Relaxed structures: MoP

Biaxial strain was applied to MoP in the (0001) plane. Positive strain is tensile. The atoms and the rest of the lattice relaxed, so that the only stress is the imposed one.

MoP (P-6m2), -0.5% biaxial strain in the (0001) plane, relaxed in PBEsol (VASP):
{"group": "P-6m2", "cell": {"a": 3.193, "c": 3.182}, "sites": [["Mo", "1e", "2/3", "1/3", 0], ["P", "1b", 0, 0, 0.5]]}

MoP (P-6m2), -1.5% biaxial strain in the (0001) plane, relaxed in PBEsol (VASP):
{"group": "P-6m2", "cell": {"a": 3.161, "c": 3.204}, "sites": [["Mo", "1e", "2/3", "1/3", 0], ["P", "1b", 0, 0, 0.5]]}

MoP (P-6m2), -1.5% biaxial strain in the (0001) plane, other dimensions held, relaxed in PBEsol (VASP):
{"group": "P-6m2", "cell": {"a": 3.161, "c": 3.172}, "sites": [["Mo", "1e", "2/3", "1/3", 0], ["P", "1b", 0, 0, 0.5]]}
